Relaxed structures: ScBiSb2Te6

Biaxial strain was applied to a sheet of ScBiSb2Te6 in its plane. Positive strain is tensile. Only the atoms relaxed in the strained cells.

A sheet of ScBiSb2Te6, +0.5% biaxial strain in its plane, relaxed in PBEsol:
10
Lattice="0 7.4029 0 -4.235 0 0 0 0 20.3218" pbc="T T F"
Te -2.118 6.396 6.559
Te 0 2.294 6.709
Bi 0 4.925 8.067
Sc -2.118 1.276 8.375
Te 0 0.079 10.138
Te -2.118 3.617 10.181
Sb 0 2.435 12.104
Sb -2.118 6.165 12.197
Te -2.118 1.213 13.831
Te 0 4.914 13.82

A sheet of ScBiSb2Te6, +1% biaxial strain in its plane, relaxed in PBEsol:
10
Lattice="0 7.4398 0 -4.2561 0 0 0 0 20.3218" pbc="T T F"
Te -2.128 6.423 6.581
Te 0 2.311 6.727
Bi 0 4.949 8.082
Sc -2.128 1.283 8.378
Te 0 0.085 10.137
Te -2.128 3.629 10.181
Sb 0 2.446 12.098
Sb -2.128 6.196 12.186
Te -2.128 1.214 13.812
Te 0 4.943 13.8

A sheet of ScBiSb2Te6, +1.5% biaxial strain in its plane, relaxed in PBEsol:
10
Lattice="0 7.4766 0 -4.2772 0 0 0 0 20.3218" pbc="T T F"
Te -2.139 6.448 6.604
Te 0 2.329 6.744
Bi 0 4.973 8.098
Sc -2.139 1.29 8.38
Te 0 0.092 10.135
Te -2.139 3.64 10.182
Sb 0 2.457 12.09
Sb -2.139 6.229 12.175
Te -2.139 1.216 13.793
Te 0 4.972 13.779
